Relaxed structures: In2PAs

In In2PAs, every In atom was replaced by Al or Ga. Each began in the structure of In2PAs, and the atoms and the lattice relaxed within its symmetry.

Ga2PAs (P3m1), held on the lattice of In2PAs, relaxed in PBE (VASP):
{"group": "P3m1", "cell": {"a": 4.287, "c": 14.09}, "sites": [["As", "1a", 0, 0, 0.9345], ["As", "1c", "2/3", "1/3", 0.1922], ["Ga", "1a", 0, 0, 0.2581], ["Ga", "1a", 0, 0, 0.7419], ["Ga", "1c", "2/3", "1/3", 0.5001], ["Ga", "1c", "2/3", "1/3", 0.9999], ["P", "1a", 0, 0, 0.4405], ["P", "1c", "2/3", "1/3", 0.6827]]}
